Relaxed structures: Ga3AlSb4

One point defect at a time was put into Ga3AlSb4: Al vacancy; Sb vacancy (next to 2 Al and 2 Ga). The perfect cell has 32 atoms. Its lattice was held, and the atoms relaxed.

Ga3AlSb4 (Amm2), relaxed in PBEsol (VASP):
{"group": "Amm2", "cell": {"a": 4.337, "b": 8.668, "c": 12.233}, "sites": [["Al", "2a", 0, 0, 0.4998], ["Ga", "2a", 0, 0, 0.0001], ["Ga", "4e", 0.5, 0.2499, 0.2499], ["Sb", "2b", 0.5, 0, 0.3741], ["Sb", "2b", 0.5, 0, 0.8751], ["Sb", "4d", 0, 0.2492, 0.1255]]}

A neutral Al vacancy in Ga3AlSb4 (Amm2), 32-atom cell, relaxed in PBEsol (VASP):
{"group": "Cmm2", "cell": {"a": 8.675, "b": 17.337, "c": 12.233}, "sites": [["Al", "2b", 0, 0.5, 0.5083], ["Al", "4e", 0, 0.2525, 0.0006], ["Ga", "2a", 0, 0, 0.999], ["Ga", "2b", 0, 0.5, 0.9997], ["Ga", "4e", 0, 0.2443, 0.4975], ["Ga", "8f", 0.2415, 0.1238, 0.2565], ["Ga", "8f", 0.2485, 0.1201, 0.7437], ["Sb", "4c", 0.25, 0.25, 0.1298], ["Sb", "4c", 0.25, 0.25, 0.6243], ["Sb", "4d", 0.2186, 0, 0.6076], ["Sb", "4d", 0.2498, 0.5, 0.1261], ["Sb", "4e", 0, 0.1063, 0.3911], ["Sb", "4e", 0, 0.1256, 0.8734], ["Sb", "4e", 0, 0.3741, 0.3752], ["Sb", "4e", 0, 0.3775, 0.8702]]}

A neutral Sb vacancy (next to 2 Al and 2 Ga) in Ga3AlSb4 (Amm2), 32-atom cell, relaxed in PBEsol (VASP):
31
Lattice="-8.6749 0 0 4.3375 -8.6685 0 0 0 12.2326" pbc="T T T"
Al -0.013 -4.329 0.045
Sb -2.182 -8.663 1.523
Sb 2.156 -8.663 1.513
Sb -6.455 -4.408 1.583
Sb -2.245 -4.25 1.583
Ga -2.228 -6.492 3.073
Ga -6.473 -2.166 3.073
Ga 2.21 -6.596 3.192
Ga -2.236 -2.062 3.192
Sb -0.059 -6.537 4.631
Sb 0.034 -2.121 4.631
Sb -4.268 -6.651 4.804
Sb -4.433 -2.007 4.804
Ga -4.35 -4.329 6.129
Ga -0.013 -4.329 6.08
Al -0.342 -8.444 6.552
Al -8.359 -0.214 6.552
Sb 2.156 -8.663 7.682
Sb -2.162 -4.355 7.659
Sb 2.136 -4.303 7.659
Ga -1.821 -6.874 8.675
Ga -6.88 -1.783 8.675
Ga 2.281 -6.494 9.26
Ga -2.307 -2.163 9.26
Sb -4.047 -6.563 10.508
Sb -4.654 -2.095 10.508
Sb 0.027 -6.511 10.673
Sb -0.053 -2.146 10.673
Al -4.35 -4.329 12.082
Ga -4.337 -8.63 12.186
Ga -4.363 -0.028 12.186
